Relaxed structures: Y2Cu4AlGe3

In Y2Cu4AlGe3, one Ge atom in 9 (5-fold site) was replaced by Zn, Sn or Sb. All runs used one cell of 30 atoms, in which the atoms and the lattice relaxed.

Y2Cu4AlGe3 (C222), relaxed in r2SCAN:
{"group": "C222", "cell": {"a": 5.674, "b": 5.681, "c": 10.312}, "sites": [["Al", "2c", 0, 0.5, 0.5], ["Cu", "2a", 0, 0, 0], ["Cu", "2b", 0, 0.5, 0], ["Cu", "4k", 0.25, 0.25, 0.6378], ["Ge", "2d", 0, 0, 0.5], ["Ge", "4k", 0.25, 0.25, 0.8667], ["Y", "4k", 0.25, 0.25, 0.2408]]}

Y2Cu4AlGe3 (C222), relaxed in PBEsol:
{"group": "C222", "cell": {"a": 5.636, "b": 5.642, "c": 10.246}, "sites": [["Al", "2c", 0, 0.5, 0.5], ["Cu", "2a", 0, 0, 0], ["Cu", "2b", 0, 0.5, 0], ["Cu", "4k", 0.25, 0.25, 0.6384], ["Ge", "2d", 0, 0, 0.5], ["Ge", "4k", 0.25, 0.25, 0.8669], ["Y", "4k", 0.25, 0.25, 0.2407]]}

Y2Cu4AlGe3 (C222), relaxed in r2SCAN+rVV10:
{"group": "C222", "cell": {"a": 5.653, "b": 5.659, "c": 10.283}, "sites": [["Al", "2c", 0, 0.5, 0.5], ["Cu", "2a", 0, 0, 0], ["Cu", "2b", 0, 0.5, 0], ["Cu", "4k", 0.25, 0.25, 0.638], ["Ge", "2d", 0, 0, 0.5], ["Ge", "4k", 0.25, 0.25, 0.8667], ["Y", "4k", 0.25, 0.25, 0.241]]}

Y2Cu4AlGe3 (C222), relaxed in HSE06:
{"group": "C222", "cell": {"a": 5.685, "b": 5.695, "c": 10.406}, "sites": [["Al", "2c", 0, 0.5, 0.5], ["Cu", "2a", 0, 0, 0], ["Cu", "2b", 0, 0.5, 0], ["Cu", "4k", 0.25, 0.25, 0.6387], ["Ge", "2d", 0, 0, 0.5], ["Ge", "4k", 0.25, 0.25, 0.8665], ["Y", "4k", 0.25, 0.25, 0.2388]]}

Zn substituting for Ge (5-fold site) in Y2Cu4AlGe3 (C222), 1 in 9, relaxed in r2SCAN:
30
Lattice="4.021 4.0191 0 -8.026 4.0031 0 0 0 10.3167" pbc="T T T"
Cu -2.026 2.017 0.014
Cu -4.01 4.008 0.002
Cu -0.007 4.033 0.016
Cu -5.995 6 0.014
Cu -2 6.018 0.003
Cu -3.993 8.003 0.016
Ge -6.024 4.009 1.379
Ge -1.997 4.008 1.379
Ge 2.013 4.016 1.352
Y -4.021 2.013 2.503
Y 0.003 2.007 2.459
Y -4 6.004 2.503
Cu -6.03 4.016 3.74
Cu -1.99 4.001 3.74
Cu 2.013 4.016 3.722
Ge -4.01 4.008 5.147
Al -2 6.018 5.146
Al -1.998 1.997 5.167
Al 2.004 2.017 5.167
Ge 0.016 4.016 5.159
Ge 4.01 4.017 5.159
Cu -4.024 2.008 6.569
Cu 0.003 2.007 6.591
Cu -3.997 6.008 6.569
Y -6.01 3.997 7.821
Y -2.011 4.02 7.821
Y 2.013 4.016 7.805
Ge -4.017 6.03 8.929
Ge 0.018 6.006 8.929
Zn 0.003 2.007 8.98

Zn substituting for Ge (5-fold site) in Y2Cu4AlGe3 (C222), 1 in 9, relaxed in PBEsol:
30
Lattice="3.9942 3.9945 0 -7.9718 3.9779 0 0 0 10.2485" pbc="T T T"
Cu -2.01 2.003 0.015
Cu -3.983 3.983 0
Cu -0.005 4.006 0.015
Cu -5.956 5.964 0.015
Cu -1.986 5.981 0.002
Cu -3.967 7.956 0.015
Ge 2 3.992 1.346
Ge -5.981 3.982 1.369
Ge -1.985 3.985 1.369
Y 0.003 1.994 2.443
Y -3.993 2 2.481
Y -3.973 5.967 2.481
Cu -5.989 3.99 3.71
Cu -1.977 3.977 3.71
Cu 2 3.992 3.694
Al -1.985 1.986 5.131
Al 1.99 2.003 5.131
Ge -3.983 3.983 5.113
Ge 0.015 3.99 5.126
Ge 3.985 3.993 5.126
Al -1.986 5.981 5.113
Cu -3.994 1.996 6.532
Cu -3.972 5.971 6.532
Cu 0.003 1.994 6.552
Y -5.97 3.972 7.773
Y -1.996 3.995 7.773
Y 2 3.992 7.757
Zn 0.003 1.994 8.914
Ge -3.989 5.991 8.873
Ge 0.017 5.97 8.873

Zn substituting for Ge (5-fold site) in Y2Cu4AlGe3 (C222), 1 in 9, relaxed in HSE06:
30
Lattice="4.0334 4.0291 0 -8.056 4.0185 0 0 0 10.4161" pbc="T T T"
Cu -2.056 2.026 0.024
Cu -4.026 4.022 0.003
Cu -0.011 4.065 0.027
Cu -5.997 6.018 0.024
Cu -2.01 6.037 0.003
Cu -4.008 8.008 0.027
Ge -6.049 4.024 1.4
Ge -2.003 4.02 1.4
Ge 2.018 4.027 1.367
Y -4.042 2.028 2.515
Y 0.002 2.013 2.462
Y -4.01 6.016 2.515
Cu 2.018 4.027 3.746
Cu -6.06 4.036 3.771
Cu -1.993 4.008 3.771
Al -2.003 2.001 5.222
Al 2.007 2.024 5.222
Ge -4.026 4.022 5.189
Ge 0.02 4.027 5.21
Ge 4.017 4.027 5.21
Al -2.01 6.037 5.189
Cu -4.043 2.018 6.633
Cu -4.009 6.026 6.633
Cu 0.002 2.013 6.668
Y -6.019 3.997 7.901
Y -2.033 4.047 7.901
Y 2.018 4.027 7.875
Ge 0.018 6.02 9
Ge -4.037 6.054 9
Zn 0.002 2.013 9.085

Sn substituting for Ge (5-fold site) in Y2Cu4AlGe3 (C222), 1 in 9, relaxed in r2SCAN:
30
Lattice="4.043 4.0407 0 -8.0913 4.0461 0 0 0 10.3451" pbc="T T T"
Cu -2.179 2.04 0.071
Cu -0.021 4.199 0.076
Cu -5.914 6.048 0.071
Cu -4.029 7.93 0.076
Ge -6.051 4.029 1.397
Ge 2.021 4.042 1.388
Ge -2.042 4.06 1.397
Y -4.047 2.026 2.531
Y -0.001 2.021 2.468
Y -4.046 6.062 2.531
Cu 2.021 4.042 3.749
Cu -6.068 4.044 3.758
Cu -2.025 4.044 3.758
Al -2.025 2.022 5.154
Al 2.023 2.021 5.154
Ge -4.047 4.044 5.166
Ge -0.001 4.046 5.153
Al -2.025 6.065 5.163
Ge -4.049 8.083 5.153
Cu -0.001 2.021 6.533
Cu -4.05 6.071 6.566
Cu 0 6.059 6.566
Y -6.041 4.019 7.799
Y 2.021 4.042 7.784
Y -2.052 4.07 7.799
Ge -4.066 2.041 8.921
Ge -4.027 6.047 8.921
Sn -0.001 2.021 9.061
Cu -4.047 4.044 10.334
Cu -2.025 6.065 10.334

Sn substituting for Ge (5-fold site) in Y2Cu4AlGe3 (C222), 1 in 9, relaxed in PBEsol:
30
Lattice="4.0189 4.0163 0 -8.0421 4.0207 0 0 0 10.2679" pbc="T T T"
Cu -2.167 2.03 0.07
Cu -0.023 4.175 0.075
Cu -5.877 6.008 0.07
Cu -4.002 7.88 0.075
Ge -6.013 4.002 1.386
Ge -2.031 4.037 1.386
Ge 2.009 4.017 1.371
Y -4.022 2.013 2.512
Y -0.001 2.009 2.45
Y -4.021 6.025 2.512
Cu -6.032 4.019 3.726
Cu -2.012 4.019 3.726
Cu 2.009 4.017 3.714
Al -2.01 2.008 5.116
Al 2.009 2.01 5.116
Ge -4.022 4.019 5.126
Ge 0 4.019 5.114
Ge 4.017 4.015 5.114
Al -2.012 6.027 5.124
Cu -0.001 2.009 6.494
Cu -4.026 6.034 6.519
Cu 0.002 6.021 6.519
Y -6.006 3.996 7.743
Y -2.038 4.043 7.743
Y 2.009 4.017 7.737
Ge -4.044 2.03 8.852
Ge -4 6.008 8.852
Sn -0.001 2.009 8.998
Cu -4.022 4.019 10.256
Cu -2.012 6.027 10.256

Sn substituting for Ge (5-fold site) in Y2Cu4AlGe3 (C222), 1 in 9, relaxed in HSE06:
30
Lattice="4.0486 4.0469 0 -8.1072 4.0569 0 0 0 10.4446" pbc="T T T"
Cu -2.164 2.042 0.068
Cu -0.019 4.188 0.072
Cu -5.947 6.065 0.068
Cu -4.043 7.966 0.072
Ge -6.065 4.04 1.413
Ge 2.023 4.049 1.406
Ge -2.045 4.067 1.413
Y -4.056 2.032 2.533
Y -0.002 2.025 2.474
Y -4.054 6.075 2.533
Cu 2.023 4.049 3.775
Cu -6.081 4.054 3.784
Cu -2.03 4.053 3.784
Al -2.032 2.027 5.204
Ge -4.055 4.054 5.218
Ge -0.002 4.057 5.203
Al -6.078 6.081 5.204
Al -2.031 6.077 5.214
Ge -4.06 8.097 5.203
Cu -0.002 2.025 6.601
Cu -4.059 6.084 6.644
Cu -0.003 6.07 6.644
Y -6.049 4.025 7.897
Y 2.023 4.049 7.875
Y -2.062 4.083 7.897
Ge -4.068 2.041 9.01
Ge -4.043 6.066 9.01
Sn -0.002 2.025 9.128
Cu -4.055 4.054 10.437
Cu -2.031 6.077 10.436

Sb substituting for Ge (5-fold site) in Y2Cu4AlGe3 (C222), 1 in 9, relaxed in r2SCAN:
30
Lattice="4.0134 4.0163 0 -8.0353 4.0248 0 0 0 10.4761" pbc="T T T"
Cu -2.159 2.02 0.076
Cu -0.014 4.169 0.081
Cu -5.879 6.024 0.076
Cu -4.011 7.891 0.081
Ge -6.007 4.005 1.426
Ge -2.032 4.038 1.426
Ge 2.005 4.018 1.437
Y -4.019 2.014 2.547
Y -0.001 2.01 2.528
Y -4.02 6.03 2.547
Cu -6.021 4.019 3.791
Cu -2.017 4.025 3.791
Cu 2.005 4.018 3.791
Al -2.02 2.015 5.216
Ge -4.019 4.022 5.237
Ge -0.005 4.026 5.218
Al -6.018 6.029 5.216
Al -2.012 6.03 5.229
Ge -4.02 8.034 5.218
Cu -0.001 2.01 6.611
Cu -4.026 6.042 6.672
Cu 0.001 6.019 6.672
Y -5.996 3.994 7.893
Y 2.005 4.018 7.877
Y -2.042 4.05 7.893
Ge -4.04 2.033 9.029
Ge -3.998 6.011 9.029
Sb -0.001 2.01 9.134
Cu -4.019 4.022 10.46
Cu -2.012 6.03 10.464

Sb substituting for Ge (5-fold site) in Y2Cu4AlGe3 (C222), 1 in 9, relaxed in PBEsol:
30
Lattice="3.9897 3.9936 0 -7.9879 4.002 0 0 0 10.3815" pbc="T T T"
Cu -2.144 2.01 0.073
Cu -0.015 4.143 0.076
Cu -5.847 5.988 0.073
Cu -3.986 7.849 0.076
Ge -5.97 3.981 1.41
Ge -2.021 4.017 1.41
Ge 1.993 3.995 1.418
Y -3.994 2.002 2.526
Y -0.001 1.998 2.503
Y -3.996 5.996 2.526
Cu -5.986 3.996 3.753
Cu -2.005 4.002 3.753
Cu 1.993 3.995 3.753
Al -2.006 2.003 5.169
Ge -3.995 3.999 5.19
Ge -0.005 4.001 5.171
Al -5.985 5.996 5.169
Al -2.001 5.996 5.182
Ge -3.996 7.991 5.171
Cu -0.001 1.998 6.562
Cu -4.003 6.007 6.612
Cu 0.002 5.984 6.612
Y -5.964 3.974 7.824
Y -2.027 4.024 7.824
Y 1.993 3.995 7.818
Ge -4.018 2.023 8.948
Ge -3.973 5.975 8.948
Sb -0.001 1.998 9.059
Cu -3.995 3.999 10.365
Cu -2.001 5.996 10.369

Sb substituting for Ge (5-fold site) in Y2Cu4AlGe3 (C222), 1 in 9, relaxed in r2SCAN+rVV10:
30
Lattice="3.9998 4.003 0 -8.007 4.0105 0 0 0 10.4383" pbc="T T T"
Cu -2.15 2.013 0.075
Cu -0.014 4.154 0.08
Cu -5.859 6.003 0.075
Cu -3.996 7.865 0.08
Ge -5.985 3.991 1.42
Ge -2.025 4.025 1.42
Ge 1.999 4.004 1.431
Y -4.004 2.007 2.54
Y -0.001 2.003 2.519
Y -4.005 6.009 2.54
Cu -6 4.004 3.775
Cu -2.009 4.012 3.775
Cu 1.999 4.004 3.777
Al -2.012 2.008 5.197
Ge -4.005 4.008 5.218
Ge -0.005 4.011 5.2
Al -5.998 6.008 5.197
Al -2.005 6.009 5.21
Ge -4.005 8.008 5.2
Cu -0.001 2.003 6.592
Cu -4.012 6.021 6.648
Cu 0.002 5.998 6.648
Y -5.976 3.981 7.863
Y -2.033 4.035 7.863
Y 1.999 4.004 7.85
Ge -4.026 2.026 8.996
Ge -3.984 5.99 8.996
Sb -0.001 2.003 9.103
Cu -4.005 4.008 10.422
Cu -2.005 6.009 10.426

Sb substituting for Ge (5-fold site) in Y2Cu4AlGe3 (C222), 1 in 9, relaxed in HSE06:
30
Lattice="4.0078 4.0153 0 -8.0264 4.0261 0 0 0 10.6238" pbc="T T T"
Cu -2.134 2.017 0.072
Cu -0.011 4.146 0.073
Cu -5.896 6.028 0.072
Cu -4.011 7.914 0.073
Ge -6.001 4.007 1.454
Ge -2.029 4.038 1.454
Ge 2.002 4.017 1.469
Y -0.002 2.009 2.546
Y -4.013 2.013 2.556
Y -4.017 6.032 2.556
Cu -6.014 4.018 3.829
Cu -2.016 4.027 3.829
Cu 2.002 4.017 3.831
Al -2.021 2.016 5.287
Ge -4.015 4.023 5.314
Ge -0.006 4.027 5.294
Al -6.009 6.029 5.287
Al -2.011 6.03 5.306
Ge -4.017 8.033 5.294
Cu -0.002 2.009 6.716
Cu -4.024 6.043 6.785
Cu 0.002 6.018 6.785
Y -5.988 3.992 8.033
Y 2.002 4.017 8.015
Y -2.042 4.053 8.033
Ge -4.03 2.029 9.155
Sb -0.002 2.009 9.237
Ge -4 6.017 9.155
Cu -4.015 4.023 10.607
Cu -2.011 6.03 10.615
